Relaxed structures: AlZrTaC3

The Al and Zr atoms of AlZrTaC3 were arranged in different patterns on the sites that they share. All patterns used one cell of 12 atoms with 4 of these sites, and the atoms and the lattice relaxed.

AlZrTaC3 (C2), relaxed in PBE (GPAW):
{"group": "C2", "cell": {"a": 5.523, "b": 9.542, "c": 3.192, "beta": 125.3}, "sites": [["Al", "2a", 0, 0.0017, 0], ["C", "2b", 0, 0.1594, 0.5], ["C", "2b", 0, 0.5067, 0.5], ["C", "2b", 0, 0.8296, 0.5], ["Ta", "2a", 0, 0.6674, 0], ["Zr", "2a", 0, 0.3353, 0]]}
